Relaxed structures: Sr2TcO4

In Sr2TcO4, every Sr atom was replaced by Ca, Ba or Pb. Each began in the structure of Sr2TcO4, and the atoms and the lattice relaxed within its symmetry.

Sr2TcO4 (I4/mmm), relaxed in r2SCAN (VASP):
{"group": "I4/mmm", "cell": {"a": 3.85, "c": 12.945}, "sites": [["O", "4c", 0, 0.5, 0], ["O", "4e", 0, 0, 0.1625], ["Sr", "4e", 0, 0, 0.3513], ["Tc", "2a", 0, 0, 0]]}

Sr2TcO4 (I4/mmm), relaxed in PBEsol (VASP):
{"group": "I4/mmm", "cell": {"a": 3.829, "c": 12.831}, "sites": [["O", "4c", 0, 0.5, 0], ["O", "4e", 0, 0, 0.1628], ["Sr", "4e", 0, 0, 0.3512], ["Tc", "2a", 0, 0, 0]]}

Sr2TcO4 (I4/mmm), relaxed in LDA (Quantum ESPRESSO):
{"group": "I4/mmm", "cell": {"a": 3.802, "c": 12.65}, "sites": [["O", "4c", 0, 0.5, 0], ["O", "4e", 0, 0, 0.1635], ["Sr", "4e", 0, 0, 0.3514], ["Tc", "2a", 0, 0, 0]]}

Ca2TcO4 (I4/mmm), unstable to distortion according to a learned potential, relaxed in r2SCAN (VASP):
{"group": "I4/mmm", "cell": {"a": 3.788, "c": 12.302}, "sites": [["Ca", "4e", 0, 0, 0.3494], ["O", "4c", 0, 0.5, 0], ["O", "4e", 0, 0, 0.1689], ["Tc", "2a", 0, 0, 0]]}

Ca2TcO4 (I4/mmm), unstable to distortion according to a learned potential, relaxed in PBEsol (VASP):
{"group": "I4/mmm", "cell": {"a": 3.773, "c": 12.19}, "sites": [["Ca", "4e", 0, 0, 0.3492], ["O", "4c", 0, 0.5, 0], ["O", "4e", 0, 0, 0.1693], ["Tc", "2a", 0, 0, 0]]}

Ba2TcO4 (I4/mmm), relaxed in PBEsol (VASP):
{"group": "I4/mmm", "cell": {"a": 3.918, "c": 13.459}, "sites": [["Ba", "4e", 0, 0, 0.3524], ["O", "4c", 0, 0.5, 0], ["O", "4e", 0, 0, 0.1551], ["Tc", "2a", 0, 0, 0]]}

Pb2TcO4 (I4/mmm), unstable to distortion according to a learned potential, relaxed in PBEsol (VASP) (doubtful: two programs disagree under PBEsol):
{"group": "I4/mmm", "cell": {"a": 3.833, "c": 13.162}, "sites": [["O", "4c", 0, 0.5, 0], ["O", "4e", 0, 0, 0.1596], ["Pb", "4e", 0, 0, 0.3444], ["Tc", "2a", 0, 0, 0]]}

Pb2TcO4 (I4/mmm), unstable to distortion according to a learned potential, relaxed in LDA (Quantum ESPRESSO):
{"group": "I4/mmm", "cell": {"a": 3.812, "c": 12.987}, "sites": [["O", "4c", 0, 0.5, 0], ["O", "4e", 0, 0, 0.16], ["Pb", "4e", 0, 0, 0.3445], ["Tc", "2a", 0, 0, 0]]}

Ba2TcO4 (I4/mmm), held on the lattice of Sr2TcO4, relaxed in r2SCAN (VASP):
{"group": "I4/mmm", "cell": {"a": 3.85, "c": 12.946}, "sites": [["Ba", "4e", 0, 0, 0.3508], ["O", "4c", 0, 0.5, 0], ["O", "4e", 0, 0, 0.158], ["Tc", "2a", 0, 0, 0]]}

Ba2TcO4 (I4/mmm), held on the lattice of Sr2TcO4, relaxed in PBEsol (VASP):
{"group": "I4/mmm", "cell": {"a": 3.829, "c": 12.831}, "sites": [["Ba", "4e", 0, 0, 0.3511], ["O", "4c", 0, 0.5, 0], ["O", "4e", 0, 0, 0.1586], ["Tc", "2a", 0, 0, 0]]}
